Relaxed structures: Li2ZrMoO6

In Li2ZrMoO6, one Li atom in 8 (3-fold site) was replaced by Mg or Co. All runs used one cell of 40 atoms, in which the atoms and the lattice relaxed.

Mg substituting for Li (3-fold site) in Li2ZrMoO6 (R3), 1 in 8, relaxed in PBE (VASP):
{"group": "R3", "cell": {"a": 10.443, "c": 14.09}, "sites": [["Li", "3a", 0, 0, 0.203], ["Li", "9b", 0.0008, 0.5024, 0.2125], ["Li", "9b", 0.004, 0.5036, 0.7228], ["Mg", "3a", 0, 0, 0.7107], ["Mo", "3a", 0, 0, 0.0003], ["Mo", "9b", 0.0065, 0.5023, 0.0027], ["O", "9b", 0.0043, 0.3148, 0.2681], ["O", "9b", 0.0047, 0.8124, 0.2667], ["O", "9b", 0.0196, 0.8571, 0.9361], ["O", "9b", 0.0243, 0.1811, 0.4282], ["O", "9b", 0.0267, 0.6804, 0.4292], ["O", "9b", 0.1524, 0.0108, 0.0967], ["O", "9b", 0.1593, 0.4807, 0.4298], ["O", "9b", 0.166, 0.1415, 0.6035], ["Zr", "3a", 0, 0, 0.4991], ["Zr", "9b", 0.1663, 0.3347, 0.8308]]}

Co substituting for Li (3-fold site) in Li2ZrMoO6 (R3), 1 in 8, spin-polarized, relaxed in PBE (VASP):
{"group": "R3", "cell": {"a": 10.413, "c": 14.099}, "sites": [["Co", "3a", 0, 0, 0.7039], ["Li", "3a", 0, 0, 0.2074], ["Li", "9b", 0.0006, 0.5003, 0.2074], ["Li", "9b", 0.0008, 0.5009, 0.7232], ["Mo", "3a", 0, 0, 0.0008], ["Mo", "9b", 0.166, 0.832, 0.3342], ["O", "9b", 0.003, 0.8129, 0.2697], ["O", "9b", 0.0081, 0.3181, 0.2688], ["O", "9b", 0.0203, 0.8573, 0.938], ["O", "9b", 0.0247, 0.182, 0.4287], ["O", "9b", 0.026, 0.6814, 0.4309], ["O", "9b", 0.1522, 0.0099, 0.098], ["O", "9b", 0.1589, 0.4802, 0.4314], ["O", "9b", 0.1676, 0.1508, 0.6017], ["Zr", "3a", 0, 0, 0.494], ["Zr", "9b", 0.1668, 0.8316, 0.8308]]}
